Relaxed structures: Nb3Te4

In Nb3Te4, one Nb atom in 12 was replaced by Sn or Bi. All runs used one cell of 28 atoms, in which the atoms and the lattice relaxed.

Nb3Te4 (P63/m), relaxed in HSEsol:
{"group": "P6_3/m", "cell": {"a": 10.613, "c": 3.603}, "sites": [["Nb", "6h", 0.1018, 0.6136, 0.75], ["Te", "2c", "1/3", "2/3", 0.25], ["Te", "6h", 0.0657, 0.338, 0.75]]}

Sn substituting for Nb in Nb3Te4 (P63/m), 1 in 12, relaxed in r2SCAN:
28
Lattice="0 0 -7.5477 11.1554 0.015 0 5.562 -9.2091 0" pbc="T T T"
Nb 4.936 -0.915 -6.671
Te 6.8 -6.194 -6.558
Te 11.085 -6.125 -6.567
Te 7.69 -0.51 -6.617
Nb 7.787 -3.594 -6.543
Te 2.415 -2.573 -6.463
Nb 4.18 -4.745 -6.248
Te 9.059 -8.698 -4.717
Nb 11.793 -8.254 -4.717
Te 14.476 -6.813 -4.717
Nb 8.846 -5.69 -4.717
Nb 12.851 -4.585 -4.717
Te 9.872 -3.1 -4.717
Te 5.681 -2.963 -4.717
Nb 4.18 -4.745 -3.187
Te 2.415 -2.573 -2.972
Te 6.8 -6.194 -2.877
Te 11.085 -6.125 -2.867
Nb 7.787 -3.594 -2.891
Nb 4.936 -0.915 -2.764
Te 7.69 -0.51 -2.817
Te 9.019 -8.635 -0.943
Nb 11.786 -8.244 -0.943
Te 14.423 -6.336 -0.943
Nb 8.769 -5.672 -0.943
Sn 12.485 -4.22 -0.943
Te 5.555 -3.176 -0.943
Te 9.641 -3.016 -0.943

Sn substituting for Nb in Nb3Te4 (P63/m), 1 in 12, relaxed in PBEsol:
28
Lattice="0 0 -7.4166 10.8585 0.0027 0 5.424 -9.1019 0" pbc="T T T"
Te 10.801 -6.054 -6.491
Nb 4.784 -0.939 -6.514
Te 7.53 -0.549 -6.493
Te 6.588 -6.136 -6.437
Nb 7.553 -3.549 -6.447
Te 2.324 -2.451 -6.31
Nb 4.061 -4.667 -6.181
Te 8.777 -8.547 -4.635
Nb 11.496 -8.135 -4.635
Te 14.046 -6.714 -4.635
Nb 8.652 -5.645 -4.635
Nb 12.394 -4.513 -4.635
Te 9.646 -3.068 -4.635
Te 5.52 -2.935 -4.635
Nb 4.061 -4.667 -3.09
Te 2.324 -2.451 -2.961
Te 6.588 -6.136 -2.833
Te 10.801 -6.054 -2.78
Nb 7.553 -3.549 -2.823
Nb 4.784 -0.939 -2.757
Te 7.53 -0.549 -2.778
Te 8.777 -8.534 -0.927
Nb 11.525 -8.144 -0.927
Te 14.12 -6.438 -0.927
Nb 8.563 -5.644 -0.927
Sn 12.338 -4.218 -0.927
Te 5.375 -3.151 -0.927
Te 9.447 -3.014 -0.927

Sn substituting for Nb in Nb3Te4 (P63/m), 1 in 12, relaxed in HSEsol:
28
Lattice="0 0 -7.4154 10.9345 0.0083 0 5.4572 -9.0518 0" pbc="T T T"
Te 10.871 -6.022 -6.47
Nb 4.834 -0.91 -6.54
Te 7.565 -0.524 -6.496
Te 6.645 -6.097 -6.438
Nb 7.638 -3.532 -6.431
Te 2.363 -2.489 -6.333
Nb 4.085 -4.663 -6.147
Te 8.866 -8.535 -4.635
Nb 11.573 -8.113 -4.635
Te 14.159 -6.701 -4.635
Nb 8.674 -5.602 -4.635
Nb 12.543 -4.502 -4.635
Te 9.714 -3.054 -4.635
Te 5.567 -2.915 -4.635
Nb 4.085 -4.663 -3.122
Te 2.363 -2.489 -2.936
Te 6.645 -6.097 -2.831
Te 10.871 -6.022 -2.8
Nb 7.638 -3.532 -2.838
Te 7.565 -0.524 -2.773
Nb 4.834 -0.91 -2.729
Te 8.845 -8.482 -0.927
Nb 11.585 -8.103 -0.927
Te 14.143 -6.289 -0.927
Nb 8.601 -5.586 -0.927
Sn 12.297 -4.148 -0.927
Te 5.436 -3.137 -0.927
Te 9.477 -2.964 -0.927

Sn substituting for Nb in Nb3Te4 (P63/m), 1 in 12, relaxed in HSE06:
28
Lattice="0 0 -7.4785 11.0848 0.0182 0 5.5241 -9.1283 0" pbc="T T T"
Nb 4.908 -0.909 -6.598
Te 7.65 -0.514 -6.552
Te 6.741 -6.14 -6.495
Te 11.01 -6.07 -6.511
Nb 7.746 -3.562 -6.483
Te 2.408 -2.525 -6.395
Nb 4.132 -4.7 -6.195
Te 8.996 -8.615 -4.674
Nb 11.719 -8.181 -4.674
Te 14.361 -6.748 -4.674
Nb 8.775 -5.64 -4.674
Nb 12.752 -4.53 -4.674
Te 9.826 -3.08 -4.674
Te 5.645 -2.944 -4.674
Nb 4.132 -4.7 -3.153
Te 2.408 -2.525 -2.953
Te 6.741 -6.14 -2.853
Nb 7.746 -3.562 -2.865
Te 11.01 -6.07 -2.837
Nb 4.908 -0.909 -2.75
Te 7.65 -0.514 -2.796
Te 8.974 -8.554 -0.935
Nb 11.725 -8.168 -0.935
Te 14.327 -6.305 -0.935
Nb 8.704 -5.619 -0.935
Sn 12.43 -4.179 -0.935
Te 5.515 -3.154 -0.935
Te 9.585 -2.984 -0.935

Bi substituting for Nb in Nb3Te4 (P63/m), 1 in 12, relaxed in r2SCAN:
28
Lattice="0 0 -7.4475 11.0888 0.1458 0 5.4172 -9.2932 0" pbc="T T T"
Te 6.672 -6.124 -6.473
Te 10.941 -6.125 -6.491
Nb 7.696 -3.537 -6.513
Nb 4.852 -0.872 -6.514
Te 7.614 -0.487 -6.522
Te 2.325 -2.407 -6.29
Nb 3.965 -4.751 -6.188
Te 8.843 -8.622 -4.655
Nb 11.577 -8.261 -4.655
Te 14.264 -6.726 -4.655
Nb 8.737 -5.664 -4.655
Nb 12.679 -4.454 -4.655
Te 9.772 -3.083 -4.655
Te 5.564 -2.993 -4.655
Nb 3.965 -4.751 -3.121
Te 2.325 -2.407 -3.019
Te 6.672 -6.124 -2.837
Te 10.941 -6.125 -2.818
Nb 7.696 -3.537 -2.796
Nb 4.852 -0.872 -2.796
Te 7.614 -0.487 -2.788
Te 8.84 -8.657 -0.931
Nb 11.597 -8.268 -0.931
Te 14.529 -6.607 -0.931
Nb 8.679 -5.66 -0.931
Bi 12.791 -4.291 -0.931
Te 5.427 -3.122 -0.931
Te 9.657 -3.049 -0.931

Bi substituting for Nb in Nb3Te4 (P63/m), 1 in 12, relaxed in PBEsol:
28
Lattice="0 0 -7.3014 10.8849 0.1071 0 5.3484 -9.1685 0" pbc="T T T"
Te 10.76 -6.047 -6.375
Nb 7.543 -3.495 -6.373
Nb 4.763 -0.897 -6.393
Te 7.513 -0.539 -6.388
Te 6.515 -6.064 -6.348
Te 2.278 -2.334 -6.168
Nb 3.919 -4.673 -6.124
Te 8.706 -8.5 -4.563
Nb 11.427 -8.135 -4.563
Te 14.003 -6.661 -4.563
Nb 8.596 -5.619 -4.563
Nb 12.399 -4.42 -4.563
Te 9.644 -3.063 -4.563
Te 5.455 -2.96 -4.563
Nb 3.919 -4.673 -3.003
Te 2.278 -2.334 -2.959
Te 6.515 -6.064 -2.779
Te 10.76 -6.047 -2.752
Nb 7.543 -3.495 -2.754
Nb 4.763 -0.897 -2.734
Te 7.513 -0.539 -2.739
Te 8.711 -8.521 -0.913
Nb 11.462 -8.147 -0.913
Te 14.279 -6.684 -0.913
Nb 8.542 -5.623 -0.913
Bi 12.611 -4.284 -0.913
Te 5.328 -3.106 -0.913
Te 9.522 -3.039 -0.913

Bi substituting for Nb in Nb3Te4 (P63/m), 1 in 12, relaxed in HSEsol:
28
Lattice="0 0 -7.3264 10.8676 0.134 0 5.3168 -9.125 0" pbc="T T T"
Te 6.517 -6.031 -6.366
Te 10.724 -6.013 -6.393
Nb 7.546 -3.473 -6.411
Nb 4.762 -0.867 -6.405
Te 7.495 -0.492 -6.414
Te 2.28 -2.344 -6.176
Nb 3.889 -4.669 -6.09
Te 8.669 -8.461 -4.579
Nb 11.374 -8.105 -4.579
Te 13.969 -6.624 -4.579
Nb 8.559 -5.575 -4.579
Nb 12.397 -4.383 -4.579
Te 9.599 -3.029 -4.579
Te 5.458 -2.94 -4.579
Nb 3.889 -4.669 -3.068
Te 2.28 -2.344 -2.982
Te 6.517 -6.031 -2.792
Te 10.724 -6.013 -2.765
Nb 4.762 -0.867 -2.753
Nb 7.546 -3.473 -2.747
Te 7.495 -0.492 -2.744
Te 8.674 -8.498 -0.916
Nb 11.403 -8.107 -0.916
Te 14.207 -6.527 -0.916
Nb 8.504 -5.572 -0.916
Bi 12.54 -4.201 -0.916
Te 5.314 -3.081 -0.916
Te 9.486 -2.991 -0.916

Bi substituting for Nb in Nb3Te4 (P63/m), 1 in 12, relaxed in HSE06:
28
Lattice="0 0 -7.4008 10.9937 0.1429 0 5.372 -9.2038 0" pbc="T T T"
Te 10.84 -6.063 -6.453
Nb 7.637 -3.506 -6.477
Nb 4.82 -0.865 -6.47
Te 7.566 -0.48 -6.481
Te 6.605 -6.079 -6.43
Te 2.316 -2.379 -6.243
Nb 3.932 -4.714 -6.135
Te 8.772 -8.541 -4.625
Nb 11.491 -8.178 -4.625
Te 14.13 -6.675 -4.625
Nb 8.649 -5.615 -4.625
Nb 12.563 -4.413 -4.625
Te 9.692 -3.052 -4.625
Te 5.523 -2.965 -4.625
Nb 3.932 -4.714 -3.116
Te 2.316 -2.379 -3.008
Te 6.605 -6.079 -2.821
Te 10.84 -6.063 -2.798
Nb 7.637 -3.506 -2.774
Nb 4.82 -0.865 -2.781
Te 7.566 -0.48 -2.77
Te 8.773 -8.578 -0.925
Nb 11.515 -8.18 -0.925
Te 14.369 -6.536 -0.925
Nb 8.593 -5.609 -0.925
Bi 12.66 -4.225 -0.925
Te 5.38 -3.102 -0.925
Te 9.577 -3.01 -0.925
